Relaxed structures: Ni2InSb

Films of Ni2InSb with (100) faces were cut to different thicknesses. Each has the bulk's composition, and bare surfaces. Indices refer to the conventional cell of the ordered crystal (Pmn21). The in-plane lattice was held at the bulk's, and all atoms relaxed.

The (100) surface of Ni2InSb (Pmn21), 3.8 Å film, relaxed in PBEsol (VASP):
8
Lattice="6.0975 0 0 0 5.4774 0 0 0 14.9198" pbc="T T F"
Sb 0.534 0 5.873
In 2.889 2.739 6.535
Ni 4.932 1.324 7.102
Ni 4.932 4.153 7.102
Ni 1.166 1.414 7.818
Ni 1.166 4.063 7.818
In 3.208 0 8.385
Sb 5.563 2.738 9.047

The (100) surface of Ni2InSb (Pmn21), 5.8 Å film, relaxed in PBEsol (VASP):
12
Lattice="6.0975 0 0 0 5.4774 0 0 0 16.8396" pbc="T T F"
Sb 0.497 4.893 6.288
Ni 4.495 0.798 6.627
In 3.472 3.35 6.584
Ni 1.286 1.886 6.662
In 2.642 0.565 8.42
Sb 5.628 2.082 8.42
Ni 1.388 3.757 8.42
Ni 4.976 4.606 8.42
Ni 4.495 0.798 10.213
Ni 1.286 1.886 10.177
In 3.472 3.35 10.255
Sb 0.497 4.893 10.552

The (100) surface of Ni2InSb (Pmn21), 7.7 Å film, relaxed in PBEsol (VASP):
16
Lattice="6.0975 0 0 0 5.4774 0 0 0 18.7595" pbc="T T F"
Sb 0.496 5.006 6.323
Ni 4.204 0.705 6.622
In 3.467 3.508 6.569
Ni 1.587 1.761 6.772
Sb 5.64 2.013 8.219
Ni 1.375 3.725 8.384
Ni 5.009 4.653 8.455
In 2.693 0.539 8.683
In 3.404 3.277 10.077
Ni 1.088 1.914 10.305
Ni 4.723 0.986 10.376
Sb 0.457 4.752 10.54
Ni 4.51 4.499 11.988
Ni 1.893 3.444 12.138
In 2.63 0.769 12.19
Sb 5.601 2.268 12.436
